Relaxed structures: TaN

The outermost plane of Ta on both faces of a (11-20) film of TaN was replaced by V, Nb or W. The film has 10 atoms in its cell. They relaxed, at the in-plane lattice that an earlier step gave it.

A (11-20) film of TaN, about 7 Å thick, relaxed in LDA (VASP):
10
Lattice="2.8478 0 0 0 5.0294 0 0 0 18.8266" pbc="T T F"
Ta 1.424 2.616 6.579
N 0 4.072 6.658
Ta 1.424 0.002 7.926
N 0 1.67 7.934
Ta 1.424 2.525 9.413
N 0 4.227 9.413
Ta 1.424 0.002 10.901
N 0 1.67 10.893
Ta 1.424 2.616 12.247
N 0 4.072 12.169

A (11-20) film of TaN, about 7 Å thick, with V for the outermost Ta, spin-polarized, relaxed in LDA (VASP):
10
Lattice="2.8478 0 0 0 5.0294 0 0 0 18.6329" pbc="T T F"
N 0 3.98 6.64
V 1.424 2.674 6.686
Ta 1.424 0.014 7.816
N 0 1.679 7.851
Ta 1.424 2.53 9.316
N 0 4.247 9.316
Ta 1.424 0.014 10.816
N 0 1.679 10.782
V 1.424 2.674 11.947
N 0 3.98 11.993

A (11-20) film of TaN, about 7 Å thick, with Nb for the outermost Ta, relaxed in LDA (VASP):
10
Lattice="2.8478 0 0 0 5.0294 0 0 0 18.6329" pbc="T T F"
Nb 1.424 2.615 6.477
N 0 4.079 6.568
Ta 1.424 0.003 7.83
N 0 1.666 7.856
Ta 1.424 2.521 9.316
N 0 4.224 9.316
Ta 1.424 0.003 10.802
N 0 1.666 10.777
N 0 4.079 12.065
Nb 1.424 2.615 12.155

A (11-20) film of TaN, about 7 Å thick, with W for the outermost Ta, relaxed in LDA (VASP):
10
Lattice="2.8478 0 0 0 5.0294 0 0 0 18.6329" pbc="T T F"
N 0 4.04 6.549
W 1.424 2.612 6.566
Ta 1.424 0.019 7.801
N 0 1.672 7.876
Ta 1.424 2.54 9.316
N 0 4.242 9.316
Ta 1.424 0.019 10.832
N 0 1.672 10.757
W 1.424 2.612 12.066
N 0 4.04 12.084
